Relaxed structures: TiSiC2

One point defect at a time was put into strained TiSiC2: C vacancy (next to 3 Si and 1 Ti); Si vacancy (site 2 of 2); Ti-on-Si antisite (site 2 of 2). The perfect cell has 32 atoms. Its lattice was held, and the atoms relaxed.

A neutral C vacancy (next to 3 Si and 1 Ti) in TiSiC2 (P3m1), under -1.5% of biaxial strain in the (0001) plane (on the ordered crystal's own axes), 32-atom cell, spin-polarized, relaxed in PBEsol (VASP):
{"group": "P3m1", "cell": {"a": 6.262, "c": 10.672}, "sites": [["C", "1a", 0, 0, 0.4812], ["C", "1b", "1/3", "2/3", 0.2477], ["C", "1c", "2/3", "1/3", 0.7445], ["C", "3d", 0.0023, 0.5012, 0.4816], ["C", "3d", 0.0032, 0.5016, 0.0134], ["C", "3d", 0.1614, 0.3228, 0.7519], ["C", "3d", 0.3315, 0.1657, 0.2459], ["Si", "1a", 0, 0, 0.306], ["Si", "1b", "1/3", "2/3", 0.0694], ["Si", "3d", 0.0019, 0.501, 0.3055], ["Si", "3d", 0.3438, 0.1719, 0.0677], ["Ti", "1a", 0, 0, 0.8389], ["Ti", "1c", "2/3", "1/3", 0.5561], ["Ti", "3d", 0.166, 0.332, 0.5608], ["Ti", "3d", 0.5005, 0.001, 0.8176]]}

A neutral Si vacancy (site 2 of 2) in TiSiC2 (P3m1), under -1.5% of biaxial strain in the (0001) plane (on the ordered crystal's own axes), 32-atom cell, relaxed in PBEsol (VASP) (doubtful: the cell, or its vacuum, may be too small for this result):
31
Lattice="3.1308 5.4227 0 3.1308 -5.4227 0 0 0 -10.6718" pbc="T T T"
Ti 1.544 -0.894 -8.8
Ti 3.116 -3.611 -8.695
Ti 4.683 -0.897 -8.695
Ti 3.117 1.814 -8.74
C 3.099 -1.792 -8.012
C 1.563 0.893 -8.013
C 3.137 3.62 -8.013
C 4.665 0.92 -7.948
Ti 3.158 -1.825 -5.999
Ti 1.637 0.845 -5.985
Ti 4.736 0.879 -5.954
Ti 3.216 3.579 -5.985
C 1.625 -0.94 -5.293
C 3.195 -3.657 -5.197
C 4.763 -0.941 -5.197
C 3.193 1.77 -5.135
Si 3.208 -3.454 -3.423
Si 4.594 -1.055 -3.423
Si 3.192 1.77 -3.302
C 1.656 2.657 -2.623
C 3.621 0.121 -2.495
C 4.835 2.223 -2.495
C 5.211 0.604 -2.337
Si 4.686 -2.708 -0.676
Si 3.096 0.003 -0.692
Si 4.675 2.737 -0.692
Si 6.089 0.098 -0.645
C 1.447 -0.838 -0.341
C 3.119 -3.536 -0.051
C 4.62 -0.936 -0.051
C 3.114 1.815 -0.13

A neutral Ti-on-Si antisite (site 2 of 2) in TiSiC2 (P3m1), under -1.5% of biaxial strain in the (0001) plane (on the ordered crystal's own axes), 32-atom cell, relaxed in PBEsol (VASP):
{"group": "P3m1", "cell": {"a": 6.262, "c": 10.672}, "sites": [["C", "1a", 0, 0, 0.0178], ["C", "1a", 0, 0, 0.4924], ["C", "1b", "1/3", "2/3", 0.2486], ["C", "1c", "2/3", "1/3", 0.7486], ["C", "3d", 0.0011, 0.5005, 0.0132], ["C", "3d", 0.1668, 0.3337, 0.7496], ["C", "3d", 0.3501, 0.1751, 0.2453], ["C", "3d", 0.5003, 0.0007, 0.4825], ["Si", "1b", "1/3", "2/3", 0.0685], ["Si", "3d", 0.336, 0.168, 0.0682], ["Si", "3d", 0.5002, 0.0004, 0.3058], ["Ti", "1a", 0, 0, 0.3036], ["Ti", "1a", 0, 0, 0.8204], ["Ti", "1c", "2/3", "1/3", 0.5593], ["Ti", "3d", 0.1676, 0.3353, 0.5597], ["Ti", "3d", 0.5, 0, 0.8199]]}
